Triclinic V2TaWGe8 from first principles

This crystal was derived from VMoGe4 (C2/m) by replacing Mo by Ta, then replacing 50% of the Ta by W in an ordered pattern.

Our DFT code relaxed the cell in r2SCAN, with our DFT code's soft PAW datasets, plane waves to 500 eV, Gaussian smearing of 0.1 eV. A copy was also relaxed with the hybrid HSE06 (our DFT code), PBEsol (our DFT code) and the machine-learned potential PET-MAD-S 1.6.

Computing times, on virtual CPUs of a shared AMD EPYC server
Method | k-points | One run
r2SCAN (our DFT code) | 7×5×5 | 2.4 min on 1 CPU
PBEsol (our DFT code) | 7×5×5 | 91 s on 1 CPU
r2SCAN+SOC (our DFT code) | 7×5×5 | 1.9 min on 6 CPUs
HSE12 (our DFT code) | 7×5×5 | 2.6 min on 8 CPUs
HSE06 (our DFT code) | 7×5×5 | 2.1 min on 8 CPUs
PET-MAD-S 1.6 | n/a | under 1 s on 1 CPU
PBEsol+DMFT (w2dynamics) | 8×6×6 | not given
One run is the wall time to compute the 12-atom cell from scratch, at fixed geometry with those k-points, plus any analysis of its bands, orbitals and charges, which differs between methods. DMFT's k-points and times are for primitive cells, which can have fewer atoms, and one run covers its bands and all the iterations of its loop.

HSE06 tends to make a metal's bands too wide and its moments too large, so a GGA is often nearer to measurement. The density of states is a broadened average over interpolated bands, and can be 20% or more from the value at the Fermi level itself.

The crystal is triclinic, P-1 (No. 2), with a = 4.740 Å, b = 6.621 Å, c = 6.659 Å, α = 104.4°, β = 101.1°, γ = 110.4°. Its sites are V 2i (0.002, 0.250, 0.002); Ge 2i (0.485, 0.664, 0.163), 2i (0.485, 0.159, 0.162), 2i (0.000, 0.079, 0.324), 2i (0.000, 0.416, 0.676); W 1f (1/2, 0, 1/2); Ta 1h (1/2, 1/2, 1/2).

At 0 K, r2SCAN finds no imaginary vibration at the zone centre.

Formation energy (eV/atom): r2SCAN gives −0.046, HSE06 gives −0.109, PBEsol gives −0.193, PET-MAD-S 1.6 gives −0.015
Volume per atom (Å³): r2SCAN gives 15.04, HSE06 gives 14.89, PBEsol gives 14.84, PET-MAD-S 1.6 gives 14.96
Bulk modulus (GPa): PBEsol gives 162, PET-MAD-S 1.6 gives 148
Density of states within 0.4 eV of E_F (states/eV per atom): r2SCAN gives 0.34, HSE06 gives 0.27, PBEsol gives 0.36
Shear modulus (GPa): PBEsol gives 130, PET-MAD-S 1.6 gives 125
Debye temperature from elasticity (K): PBEsol gives 486, PET-MAD-S 1.6 gives 478

It has no band gap in r2SCAN. It has none in HSE12 or HSE06 either. N12 in the program VASP disagrees on the formation energy, giving −0.320 eV/atom. Dynamical mean-field theory (PBEsol+DMFT in w2dynamics; U = 4.9 eV and J = 0.64 eV on V d) describes the paramagnet at 600 K. Such results depend on U and J. The paramagnet is a Fermi liquid. It has a mass enhancement of 1.2 and no large unscreened d moment.